Relaxed structures: Hf2SSe3

In Hf2SSe3, every Hf atom was replaced by Ge or W. Each began in the structure of Hf2SSe3, and the atoms and the lattice relaxed within its symmetry.

W2SSe3 (P-1), relaxed in r2SCAN+rVV10:
{"group": "P-1", "cell": {"a": 6.524, "b": 6.731, "c": 6.951, "alpha": 73.24, "beta": 89.28, "gamma": 61.02}, "sites": [["S", "2i", 0.1207, 0.5149, 0.7389], ["Se", "2i", 0.1264, 0.0043, 0.7859], ["Se", "2i", 0.3753, 0.9951, 0.2155], ["Se", "2i", 0.3826, 0.4761, 0.285], ["W", "2i", 0.0315, 0.684, 0.0125], ["W", "2i", 0.4657, 0.3159, 0.987]]}

W2SSe3 (P-1), relaxed in rVV10:
{"group": "P-1", "cell": {"a": 6.615, "b": 6.837, "c": 6.967, "alpha": 72.53, "beta": 89.04, "gamma": 61.1}, "sites": [["S", "2i", 0.1199, 0.5189, 0.7348], ["Se", "2i", 0.1256, 0.0079, 0.781], ["Se", "2i", 0.3758, 0.9918, 0.2202], ["Se", "2i", 0.3836, 0.471, 0.291], ["W", "2i", 0.0316, 0.6839, 0.0128], ["W", "2i", 0.4659, 0.3161, 0.9867]]}

Ge2SSe3 (P-1), held on the lattice of Hf2SSe3, relaxed in r2SCAN+rVV10:
{"group": "P-1", "cell": {"a": 6.673, "b": 7.443, "c": 7.445, "alpha": 60.01, "beta": 73.83, "gamma": 73.22}, "sites": [["Ge", "2i", 0.0004, 0.2559, 0.9999], ["Ge", "2i", 0.0029, 0.7481, 0.5025], ["S", "2i", 0.2072, 0.3798, 0.133], ["Se", "2i", 0.2305, 0.8745, 0.1309], ["Se", "2i", 0.2322, 0.8747, 0.629], ["Se", "2i", 0.2324, 0.3768, 0.6286]]}

Ge2SSe3 (P-1), held on the lattice of Hf2SSe3, relaxed in rVV10:
{"group": "P-1", "cell": {"a": 6.674, "b": 7.524, "c": 7.528, "alpha": 60.02, "beta": 73.66, "gamma": 72.71}, "sites": [["Ge", "2i", 0.0009, 0.2576, 0.0002], ["Ge", "2i", 0.0036, 0.7488, 0.5027], ["S", "2i", 0.2158, 0.3771, 0.1318], ["Se", "2i", 0.2417, 0.871, 0.1297], ["Se", "2i", 0.2436, 0.8706, 0.6284], ["Se", "2i", 0.2439, 0.3735, 0.6278]]}
